Relaxed structures: Ge7Si3

In Ge7Si3, every Ge atom was replaced by Sn or Pb. Each began in the structure of Ge7Si3, and the atoms and the lattice relaxed within its symmetry.

Ge7Si3 (R3m), relaxed in PBEsol (our DFT code):
{"group": "R3m", "cell": {"a": 3.957, "c": 48.392}, "sites": [["Ge", "3a", 0, 0, 0.0492], ["Ge", "3a", 0, 0, 0.3998], ["Ge", "3a", 0, 0, 0.4504], ["Ge", "3a", 0, 0, 0.5993], ["Ge", "3a", 0, 0, 0.8011], ["Ge", "3a", 0, 0, 0.8518], ["Ge", "3a", 0, 0, 0.9984], ["Si", "3a", 0, 0, 0.2013], ["Si", "3a", 0, 0, 0.2498], ["Si", "3a", 0, 0, 0.649]]}

Ge7Si3 (R3m), relaxed in BEEF-vdW (VASP):
{"group": "R3m", "cell": {"a": 4.017, "c": 49.18}, "sites": [["Ge", "3a", 0, 0, 0.002], ["Ge", "3a", 0, 0, 0.1477], ["Ge", "3a", 0, 0, 0.1987], ["Ge", "3a", 0, 0, 0.4008], ["Ge", "3a", 0, 0, 0.5495], ["Ge", "3a", 0, 0, 0.6003], ["Ge", "3a", 0, 0, 0.9511], ["Si", "3a", 0, 0, 0.3514], ["Si", "3a", 0, 0, 0.7503], ["Si", "3a", 0, 0, 0.7983]]}

Ge7Si3 (R3m), relaxed in optB86b-vdW (VASP):
{"group": "R3m", "cell": {"a": 4.005, "c": 48.996}, "sites": [["Ge", "3a", 0, 0, 0.0019], ["Ge", "3a", 0, 0, 0.1478], ["Ge", "3a", 0, 0, 0.1987], ["Ge", "3a", 0, 0, 0.4008], ["Ge", "3a", 0, 0, 0.5495], ["Ge", "3a", 0, 0, 0.6002], ["Ge", "3a", 0, 0, 0.951], ["Si", "3a", 0, 0, 0.3513], ["Si", "3a", 0, 0, 0.7503], ["Si", "3a", 0, 0, 0.7984]]}

Ge7Si3 (R3m), relaxed in HISS (our DFT code):
{"group": "R3m", "cell": {"a": 3.939, "c": 48.201}, "sites": [["Ge", "3a", 0, 0, 0.0015], ["Ge", "3a", 0, 0, 0.1483], ["Ge", "3a", 0, 0, 0.199], ["Ge", "3a", 0, 0, 0.4006], ["Ge", "3a", 0, 0, 0.5496], ["Ge", "3a", 0, 0, 0.6002], ["Ge", "3a", 0, 0, 0.9508], ["Si", "3a", 0, 0, 0.351], ["Si", "3a", 0, 0, 0.7502], ["Si", "3a", 0, 0, 0.7988]]}

Ge7Si3 (R3m), relaxed in LDA (CP2K):
{"group": "R3m", "cell": {"a": 3.908, "c": 47.803}, "sites": [["Ge", "3a", 0, 0, 0.0493], ["Ge", "3a", 0, 0, 0.3998], ["Ge", "3a", 0, 0, 0.4504], ["Ge", "3a", 0, 0, 0.5994], ["Ge", "3a", 0, 0, 0.8009], ["Ge", "3a", 0, 0, 0.8515], ["Ge", "3a", 0, 0, 0.9986], ["Si", "3a", 0, 0, 0.2011], ["Si", "3a", 0, 0, 0.2498], ["Si", "3a", 0, 0, 0.6491]]}

Sn7Si3 (R3m), relaxed in BEEF-vdW (VASP):
{"group": "R3m", "cell": {"a": 4.477, "c": 55.124}, "sites": [["Si", "3a", 0, 0, 0.206], ["Si", "3a", 0, 0, 0.2489], ["Si", "3a", 0, 0, 0.6452], ["Sn", "3a", 0, 0, 0.0457], ["Sn", "3a", 0, 0, 0.3994], ["Sn", "3a", 0, 0, 0.4516], ["Sn", "3a", 0, 0, 0.5971], ["Sn", "3a", 0, 0, 0.8053], ["Sn", "3a", 0, 0, 0.8578], ["Sn", "3a", 0, 0, 0.9931]]}

Sn7Si3 (R3m), relaxed in r2SCAN (our DFT code):
{"group": "R3m", "cell": {"a": 4.407, "c": 54.111}, "sites": [["Si", "3a", 0, 0, 0.3544], ["Si", "3a", 0, 0, 0.7511], ["Si", "3a", 0, 0, 0.7946], ["Sn", "3a", 0, 0, 0.0062], ["Sn", "3a", 0, 0, 0.1428], ["Sn", "3a", 0, 0, 0.1952], ["Sn", "3a", 0, 0, 0.4028], ["Sn", "3a", 0, 0, 0.5485], ["Sn", "3a", 0, 0, 0.6006], ["Sn", "3a", 0, 0, 0.9538]]}

Sn7Si3 (R3m), relaxed in HSE06 (our DFT code):
{"group": "R3m", "cell": {"a": 4.4, "c": 54.017}, "sites": [["Si", "3a", 0, 0, 0.2054], ["Si", "3a", 0, 0, 0.2489], ["Si", "3a", 0, 0, 0.6456], ["Sn", "3a", 0, 0, 0.0462], ["Sn", "3a", 0, 0, 0.3995], ["Sn", "3a", 0, 0, 0.4515], ["Sn", "3a", 0, 0, 0.5972], ["Sn", "3a", 0, 0, 0.8047], ["Sn", "3a", 0, 0, 0.8571], ["Sn", "3a", 0, 0, 0.9938]]}

Sn7Si3 (R3m), relaxed in HISS (our DFT code):
{"group": "R3m", "cell": {"a": 4.371, "c": 53.71}, "sites": [["Si", "3a", 0, 0, 0.2053], ["Si", "3a", 0, 0, 0.2489], ["Si", "3a", 0, 0, 0.6457], ["Sn", "3a", 0, 0, 0.0464], ["Sn", "3a", 0, 0, 0.3995], ["Sn", "3a", 0, 0, 0.4515], ["Sn", "3a", 0, 0, 0.5974], ["Sn", "3a", 0, 0, 0.8045], ["Sn", "3a", 0, 0, 0.8569], ["Sn", "3a", 0, 0, 0.9941]]}

Sn7Si3 (R3m), relaxed in LDA (CP2K):
{"group": "R3m", "cell": {"a": 4.323, "c": 52.955}, "sites": [["Si", "3a", 0, 0, 0.3541], ["Si", "3a", 0, 0, 0.751], ["Si", "3a", 0, 0, 0.795], ["Sn", "3a", 0, 0, 0.0058], ["Sn", "3a", 0, 0, 0.1433], ["Sn", "3a", 0, 0, 0.1956], ["Sn", "3a", 0, 0, 0.4026], ["Sn", "3a", 0, 0, 0.5485], ["Sn", "3a", 0, 0, 0.6006], ["Sn", "3a", 0, 0, 0.9534]]}

Pb7Si3 (R3m), unstable to distortion according to a learned potential, relaxed in PBEsol (our DFT code):
{"group": "R3m", "cell": {"a": 4.211, "c": 64.646}, "sites": [["Pb", "3a", 0, 0, 0.012], ["Pb", "3a", 0, 0, 0.137], ["Pb", "3a", 0, 0, 0.1841], ["Pb", "3a", 0, 0, 0.4021], ["Pb", "3a", 0, 0, 0.5493], ["Pb", "3a", 0, 0, 0.6002], ["Pb", "3a", 0, 0, 0.9651], ["Si", "3a", 0, 0, 0.3611], ["Si", "3a", 0, 0, 0.7517], ["Si", "3a", 0, 0, 0.7873]]}

Pb7Si3 (R3m), unstable to distortion according to a learned potential, relaxed in BEEF-vdW (VASP):
{"group": "R3m", "cell": {"a": 4.313, "c": 66.939}, "sites": [["Pb", "3a", 0, 0, 0.0342], ["Pb", "3a", 0, 0, 0.3998], ["Pb", "3a", 0, 0, 0.4506], ["Pb", "3a", 0, 0, 0.5976], ["Pb", "3a", 0, 0, 0.8166], ["Pb", "3a", 0, 0, 0.8641], ["Pb", "3a", 0, 0, 0.9869], ["Si", "3a", 0, 0, 0.2138], ["Si", "3a", 0, 0, 0.2483], ["Si", "3a", 0, 0, 0.6381]]}

Pb7Si3 (R3m), unstable to distortion according to a learned potential, relaxed in optB86b-vdW (VASP):
{"group": "R3m", "cell": {"a": 4.259, "c": 65.343}, "sites": [["Pb", "3a", 0, 0, 0.0115], ["Pb", "3a", 0, 0, 0.1375], ["Pb", "3a", 0, 0, 0.1845], ["Pb", "3a", 0, 0, 0.4022], ["Pb", "3a", 0, 0, 0.5494], ["Pb", "3a", 0, 0, 0.6], ["Pb", "3a", 0, 0, 0.9647], ["Si", "3a", 0, 0, 0.3609], ["Si", "3a", 0, 0, 0.752], ["Si", "3a", 0, 0, 0.7873]]}

Pb7Si3 (R3m), unstable to distortion according to a learned potential, relaxed in HSE06 (our DFT code):
{"group": "R3m", "cell": {"a": 4.301, "c": 64.086}, "sites": [["Pb", "3a", 0, 0, 0.0132], ["Pb", "3a", 0, 0, 0.1358], ["Pb", "3a", 0, 0, 0.1824], ["Pb", "3a", 0, 0, 0.403], ["Pb", "3a", 0, 0, 0.5454], ["Pb", "3a", 0, 0, 0.6036], ["Pb", "3a", 0, 0, 0.9665], ["Si", "3a", 0, 0, 0.3613], ["Si", "3a", 0, 0, 0.7512], ["Si", "3a", 0, 0, 0.7875]]}

Pb7Si3 (R3m), unstable to distortion according to a learned potential, relaxed in HISS (our DFT code):
{"group": "R3m", "cell": {"a": 4.284, "c": 63.572}, "sites": [["Pb", "3a", 0, 0, 0.0135], ["Pb", "3a", 0, 0, 0.1355], ["Pb", "3a", 0, 0, 0.182], ["Pb", "3a", 0, 0, 0.4031], ["Pb", "3a", 0, 0, 0.5446], ["Pb", "3a", 0, 0, 0.6044], ["Pb", "3a", 0, 0, 0.967], ["Si", "3a", 0, 0, 0.3614], ["Si", "3a", 0, 0, 0.751], ["Si", "3a", 0, 0, 0.7876]]}
